Relaxed structures: Sr3Zr2Nb2O12

In Sr3Zr2Nb2O12, a fraction x of the Sr atoms was replaced by Ba. Every composition used one cell of 19 atoms with 3 of these sites, and the atoms and the lattice relaxed.

Sr3Zr2Nb2O12 (R-3m), unstable to distortion according to a learned potential, relaxed in PBEsol (Quantum ESPRESSO):
{"group": "R-3m", "cell": {"a": 5.746, "c": 27.663}, "sites": [["Nb", "6c", 0, 0, 0.1269], ["O", "9d", 0, 0.5, 0.5], ["O", "9e", 0, 0.5, 0], ["O", "18h", 0.0224, 0.5112, 0.7495], ["Sr", "3a", 0, 0, 0], ["Sr", "6c", 0, 0, 0.2498], ["Zr", "6c", 0, 0, 0.3779]]}
